Relaxed structures: Ge5Sn3

Biaxial strain was applied to Ge5Sn3 in the (11-20) plane. Positive strain is tensile. The atoms and the rest of the lattice relaxed, so that the only stress is the imposed one.

Ge5Sn3 (P3m1), -1% biaxial strain in the (11-20) plane, relaxed in PBE (VASP):
{"group": "Cm", "cell": {"a": 7.384, "b": 4.332, "c": 14.017, "beta": 90.0}, "sites": [["Ge", "2a", 0.0004, 0, 0.096], ["Ge", "2a", 0.0006, 0, 0.9195], ["Ge", "2a", 0.1634, 0.5, 0.6628], ["Ge", "2a", 0.3352, 0, 0.1491], ["Ge", "2a", 0.336, 0, 0.3279], ["Sn", "2a", 0.0006, 0, 0.394], ["Sn", "2a", 0.1651, 0.5, 0.8538], ["Sn", "2a", 0.4988, 0.5, 0.5969]]}

Ge5Sn3 (P3m1), -2% biaxial strain in the (11-20) plane, relaxed in PBE (VASP):
{"group": "Cm", "cell": {"a": 7.309, "b": 4.36, "c": 13.875, "beta": 90.0}, "sites": [["Ge", "2a", 0.0007, 0, 0.0965], ["Ge", "2a", 0.0009, 0, 0.9193], ["Ge", "2a", 0.1603, 0.5, 0.6625], ["Ge", "2a", 0.3371, 0, 0.1487], ["Ge", "2a", 0.3387, 0, 0.3282], ["Sn", "2a", 0.0011, 0, 0.3937], ["Sn", "2a", 0.1633, 0.5, 0.8541], ["Sn", "2a", 0.4979, 0.5, 0.5971]]}

Ge5Sn3 (P3m1), -3% biaxial strain in the (11-20) plane, relaxed in PBE (VASP):
{"group": "Cm", "cell": {"a": 7.235, "b": 4.393, "c": 13.734, "beta": 90.0}, "sites": [["Ge", "2a", 0.0009, 0, 0.9192], ["Ge", "2a", 0.0011, 0, 0.0973], ["Ge", "2a", 0.1563, 0.5, 0.6622], ["Ge", "2a", 0.3396, 0, 0.148], ["Ge", "2a", 0.3426, 0, 0.3283], ["Sn", "2a", 0.0025, 0, 0.3933], ["Sn", "2a", 0.1607, 0.5, 0.8545], ["Sn", "2a", 0.4964, 0.5, 0.5973]]}

Ge5Sn3 (P3m1), -3% biaxial strain in the (11-20) plane, other dimensions held, relaxed in PBE (VASP):
{"group": "Cm", "cell": {"a": 7.235, "b": 4.306, "c": 13.734, "beta": 90.0}, "sites": [["Ge", "2a", 0.0005, 0, 0.0968], ["Ge", "2a", 0.0008, 0, 0.9194], ["Ge", "2a", 0.1603, 0.5, 0.6626], ["Ge", "2a", 0.3369, 0, 0.1484], ["Ge", "2a", 0.3389, 0, 0.328], ["Sn", "2a", 0.0014, 0, 0.3939], ["Sn", "2a", 0.1633, 0.5, 0.854], ["Sn", "2a", 0.4978, 0.5, 0.5969]]}
